Relaxed structures: HgO

In HgO, one O atom in 12 was replaced by P, As or Te. All runs used one cell of 24 atoms, in which the atoms and the lattice relaxed.

HgO (P3221), relaxed in r2SCAN+D3(BJ):
{"group": "P3_221", "cell": {"a": 3.588, "c": 8.761}, "sites": [["Hg", "3b", 0, 0.2384, "5/6"], ["O", "3a", 0, 0.543, "1/3"]]}

P substituting for O in HgO (P3221), 1 in 12, spin-polarized, relaxed in r2SCAN+D3(BJ):
24
Lattice="7.4318 0 0 -3.7159 6.2094 0.0129 0 0.0177 8.7968" pbc="T T T"
Hg 5.165 2.394 0.084
O 0.24 3.127 1.38
P 1.851 0.003 1.466
O 5.7 0.003 1.466
O 3.955 3.089 1.565
Hg 1.449 3.821 2.861
Hg 3.371 0.847 3.03
Hg 6.865 0.781 2.981
Hg -2.271 3.88 3.024
O 2.727 4.473 4.3
O 0.676 1.479 4.462
O 4.705 1.498 4.481
O -1.017 4.564 4.481
Hg 2.746 3.084 5.799
Hg 0.77 0.012 5.865
Hg 4.72 0.012 5.865
Hg -0.969 3.149 5.943
O 2.699 1.669 7.261
O 0.989 4.735 7.261
O 4.392 4.754 7.28
O -0.989 1.76 7.442
Hg 1.445 2.353 8.718
Hg -0.345 5.386 8.712
Hg 3.149 5.452 8.761

P substituting for O in HgO (P3221), 1 in 12, spin-polarized, relaxed in rVV10:
24
Lattice="7.5424 0 0 -3.7712 6.3284 0.0058 0 0.0078 8.9152" pbc="T T T"
Hg 5.221 2.412 0.063
O 0.204 3.19 1.415
P 1.847 0.001 1.486
O 5.761 0.001 1.486
O 3.976 3.141 1.563
Hg 1.45 3.92 2.914
Hg 6.955 0.819 3.026
Hg 3.401 0.873 3.07
Hg -2.329 3.963 3.05
O 2.787 4.575 4.363
O 0.713 1.523 4.527
O 4.787 1.534 4.54
O -1.016 4.658 4.522
Hg 0.829 0.005 5.943
Hg 4.813 0.005 5.943
Hg 2.821 3.141 5.887
Hg -0.95 3.198 6.006
O 2.755 1.681 7.371
O 1.016 4.805 7.352
O 4.485 4.816 7.366
O -0.984 1.764 7.53
Hg 1.443 2.376 8.843
Hg -0.37 5.465 8.822
Hg 3.183 5.519 8.867

P substituting for O in HgO (P3221), 1 in 12, spin-polarized, relaxed in r2SCAN+D3(BJ)-ATM:
24
Lattice="7.4735 0 0 -3.7368 6.2299 0.0128 0 0.0177 8.8194" pbc="T T T"
Hg 5.204 2.413 0.088
O 0.259 3.139 1.38
P 1.877 0.003 1.47
O 5.747 0.003 1.47
O 3.996 3.096 1.573
Hg 1.467 3.823 2.865
Hg 3.399 0.842 3.037
Hg 6.907 0.774 2.987
Hg -2.279 3.886 3.035
O 2.737 4.471 4.309
O 0.666 1.473 4.473
O 4.728 1.49 4.491
O -1.035 4.573 4.495
Hg 2.749 3.09 5.812
Hg 0.755 0.012 5.88
Hg 4.74 0.012 5.88
Hg -0.988 3.164 5.96
O 2.702 1.681 7.277
O 0.991 4.763 7.281
O 4.403 4.781 7.299
O -1 1.782 7.463
Hg 1.458 2.368 8.737
Hg -0.338 5.411 8.735
Hg 3.17 5.48 8.785

As substituting for O in HgO (P3221), 1 in 12, spin-polarized, relaxed in r2SCAN+D3(BJ):
24
Lattice="7.5362 0 0 -3.7681 6.2016 -0.0233 0 -0.0326 8.8364" pbc="T T T"
Hg 5.257 2.407 0.099
O 0.277 3.126 1.333
As 1.843 -0.005 1.473
O 5.783 -0.005 1.473
O 4.045 3.064 1.589
Hg 1.489 3.783 2.823
Hg 6.932 0.759 3.007
Hg 3.458 0.842 3.078
Hg -2.296 3.839 3.066
O 2.761 4.418 4.27
O 0.637 1.449 4.491
O 4.817 1.476 4.525
O -1.058 4.541 4.524
Hg 2.767 3.032 5.774
Hg 0.742 -0.022 5.891
Hg 4.819 -0.022 5.891
Hg -1.001 3.126 5.984
O 2.71 1.617 7.234
O 1.049 4.682 7.234
O 4.405 4.709 7.267
O -1.007 1.74 7.488
Hg 1.472 2.319 8.692
Hg -0.31 5.316 8.68
Hg 3.164 5.399 8.751

As substituting for O in HgO (P3221), 1 in 12, spin-polarized, relaxed in rVV10:
24
Lattice="7.6367 0 0 -3.8184 6.3238 -0.0221 0 -0.0311 8.9521" pbc="T T T"
Hg 5.302 2.423 0.075
O 0.237 3.194 1.379
As 1.822 -0.005 1.492
O 5.833 -0.005 1.492
O 4.055 3.12 1.583
Hg 1.484 3.89 2.887
Hg 7.01 0.805 3.053
Hg 3.477 0.877 3.121
Hg -2.351 3.928 3.088
O 2.82 4.53 4.339
O 0.677 1.502 4.555
O 4.898 1.521 4.584
O -1.051 4.641 4.561
Hg 2.843 3.1 5.87
Hg 0.809 -0.021 5.968
Hg 4.91 -0.021 5.968
Hg -0.975 3.182 6.044
O 1.079 4.761 7.33
O 2.767 1.642 7.353
O 4.495 4.781 7.359
O -0.999 1.752 7.575
Hg 1.467 2.354 8.826
Hg -0.341 5.405 8.793
Hg 3.191 5.478 8.861

As substituting for O in HgO (P3221), 1 in 12, spin-polarized, relaxed in r2SCAN+D3(BJ)-ATM:
24
Lattice="7.5828 0 0 -3.7914 6.2216 -0.0234 0 -0.0329 8.8594" pbc="T T T"
Hg 5.302 2.425 0.106
O 0.3 3.14 1.33
As 1.871 -0.005 1.477
O 5.835 -0.005 1.477
O 4.091 3.07 1.599
Hg 1.511 3.786 2.824
Hg 6.979 0.752 3.014
Hg 3.489 0.837 3.084
Hg -2.305 3.846 3.08
O 2.774 4.416 4.278
O 0.625 1.444 4.503
O 4.843 1.469 4.534
O -1.081 4.552 4.543
Hg 2.77 3.037 5.785
Hg 0.725 -0.022 5.906
Hg 4.843 -0.022 5.906
Hg -1.021 3.141 6.004
O 2.71 1.626 7.246
O 1.052 4.709 7.255
O 4.416 4.734 7.287
O -1.018 1.762 7.511
Hg 1.486 2.332 8.709
Hg -0.302 5.34 8.705
Hg 3.187 5.426 8.775

Te substituting for O in HgO (P3221), 1 in 12, relaxed in r2SCAN+D3(BJ):
24
Lattice="7.7412 0 0 -3.8706 6.2998 -0.1883 0 -0.2601 8.9437" pbc="T T T"
Hg 5.443 2.421 0.148
O 0.38 3.309 1.092
Te 1.898 -0.043 1.491
O 5.961 -0.043 1.491
O 4.25 2.904 1.701
Hg 1.572 3.793 2.645
Hg 7.076 0.655 3.079
Hg 3.653 0.798 3.167
Hg -2.327 3.742 3.17
O 2.778 4.331 4.173
O 0.585 1.296 4.554
O 5.025 1.328 4.61
O -1.161 4.476 4.665
Hg 2.749 2.913 5.64
Hg 0.696 -0.173 5.962
Hg 4.973 -0.173 5.962
Hg -1.121 3.041 6.097
O 2.71 1.477 7.072
O 1.154 4.625 7.127
O 4.456 4.657 7.183
O -1.092 1.622 7.564
Hg 1.544 2.211 8.567
Hg -0.218 5.155 8.57
Hg 3.205 5.298 8.658

Te substituting for O in HgO (P3221), 1 in 12, relaxed in rVV10:
24
Lattice="7.8227 0 0 -3.9114 6.417 -0.1749 0 -0.2427 9.048" pbc="T T T"
Hg 5.474 2.436 0.119
O 0.332 3.374 1.154
Te 1.871 -0.04 1.508
O 6.001 -0.04 1.508
O 4.243 2.962 1.687
Hg 1.563 3.9 2.722
Hg 7.142 0.713 3.122
Hg 3.659 0.844 3.205
Hg -2.372 3.839 3.175
O 2.832 4.453 4.253
O 0.625 1.369 4.616
O 5.087 1.383 4.661
O -1.149 4.583 4.692
Hg 2.82 2.991 5.747
Hg 0.769 -0.162 6.032
Hg 5.042 -0.162 6.032
Hg -1.091 3.103 6.143
O 2.762 1.51 7.198
O 1.175 4.71 7.228
O 4.536 4.725 7.273
O -1.079 1.64 7.636
Hg 1.539 2.254 8.714
Hg -0.252 5.249 8.684
Hg 3.23 5.38 8.767

Te substituting for O in HgO (P3221), 1 in 12, relaxed in r2SCAN+D3(BJ)-ATM:
24
Lattice="7.7978 0 0 -3.8989 6.3188 -0.1903 0 -0.2629 8.9678" pbc="T T T"
Hg 5.498 2.434 0.162
O 0.407 3.326 1.082
Te 1.932 -0.044 1.495
O 6.023 -0.044 1.495
O 4.306 2.905 1.717
Hg 1.599 3.797 2.637
Hg 7.135 0.646 3.085
Hg 3.692 0.79 3.173
Hg -2.344 3.747 3.192
O 2.793 4.327 4.175
O 0.573 1.289 4.566
O 5.062 1.318 4.618
O -1.196 4.489 4.694
Hg 2.749 2.912 5.642
Hg 0.68 -0.175 5.979
Hg 5.009 -0.175 5.979
Hg -1.149 3.056 6.124
O 2.703 1.48 7.073
O 1.163 4.651 7.148
O 4.472 4.679 7.201
O -1.106 1.641 7.592
Hg 1.555 2.221 8.575
Hg -0.207 5.178 8.594
Hg 3.236 5.322 8.682
